Relaxed structures: Ga4Se3S

In Ga4Se3S, one Ga atom in 16 (site 2 of 4) was replaced by C, Sn or Pb. All runs used one cell of 32 atoms, in which the atoms and the lattice relaxed.

C substituting for Ga (site 2 of 4) in Ga4Se3S (P3m1), 1 in 16, spin-polarized, relaxed in PBE+D3(BJ) (GPAW):
{"group": "P3m1", "cell": {"a": 7.436, "c": 15.656}, "sites": [["C", "1a", 0, 0, 0.671], ["Ga", "1a", 0, 0, 0.8052], ["Ga", "1b", "1/3", "2/3", 0.1679], ["Ga", "1b", "1/3", "2/3", 0.3252], ["Ga", "3d", 0.0102, 0.5051, 0.8295], ["Ga", "3d", 0.0117, 0.5058, 0.6751], ["Ga", "3d", 0.3331, 0.1666, 0.1678], ["Ga", "3d", 0.3332, 0.1666, 0.3244], ["S", "1a", 0, 0, 0.1009], ["S", "3d", 0.5003, 0.0006, 0.101], ["Se", "1a", 0, 0, 0.4018], ["Se", "1b", "1/3", "2/3", 0.5899], ["Se", "1b", "1/3", "2/3", 0.9135], ["Se", "3d", 0.2959, 0.148, 0.6126], ["Se", "3d", 0.3189, 0.1594, 0.8955], ["Se", "3d", 0.5006, 0.0013, 0.4023]]}

Sn substituting for Ga (site 2 of 4) in Ga4Se3S (P3m1), 1 in 16, spin-polarized, relaxed in PBE+D3(BJ) (GPAW):
{"group": "P3m1", "cell": {"a": 7.516, "c": 15.783}, "sites": [["Ga", "1a", 0, 0, 0.8481], ["Ga", "1b", "1/3", "2/3", 0.1671], ["Ga", "1b", "1/3", "2/3", 0.3226], ["Ga", "3d", 0.003, 0.5015, 0.8294], ["Ga", "3d", 0.0034, 0.5017, 0.6734], ["Ga", "3d", 0.3326, 0.1663, 0.3226], ["Ga", "3d", 0.3327, 0.1663, 0.1666], ["S", "1a", 0, 0, 0.1009], ["S", "3d", 0.0007, 0.5003, 0.1018], ["Se", "1a", 0, 0, 0.399], ["Se", "1b", "1/3", "2/3", 0.5954], ["Se", "1b", "1/3", "2/3", 0.9064], ["Se", "3d", 0.0002, 0.5001, 0.3984], ["Se", "3d", 0.3443, 0.1722, 0.9092], ["Se", "3d", 0.3457, 0.1728, 0.5927], ["Sn", "1a", 0, 0, 0.6785]]}

Pb substituting for Ga (site 2 of 4) in Ga4Se3S (P3m1), 1 in 16, spin-polarized, relaxed in PBE+D3(BJ) (GPAW):
{"group": "P3m1", "cell": {"a": 7.548, "c": 15.908}, "sites": [["Ga", "1a", 0, 0, 0.8555], ["Ga", "1b", "1/3", "2/3", 0.1674], ["Ga", "1b", "1/3", "2/3", 0.3216], ["Ga", "3d", 0.3335, 0.1667, 0.3219], ["Ga", "3d", 0.3337, 0.1668, 0.1673], ["Ga", "3d", 0.5025, 0.0049, 0.8285], ["Ga", "3d", 0.5038, 0.0076, 0.6725], ["Pb", "1a", 0, 0, 0.6793], ["S", "1a", 0, 0, 0.1033], ["S", "3d", 0.0005, 0.5002, 0.1033], ["Se", "1a", 0, 0, 0.3966], ["Se", "1b", "1/3", "2/3", 0.6029], ["Se", "1b", "1/3", "2/3", 0.8994], ["Se", "3d", 0.0007, 0.5003, 0.3964], ["Se", "3d", 0.3514, 0.1757, 0.9121], ["Se", "3d", 0.3567, 0.1783, 0.5893]]}
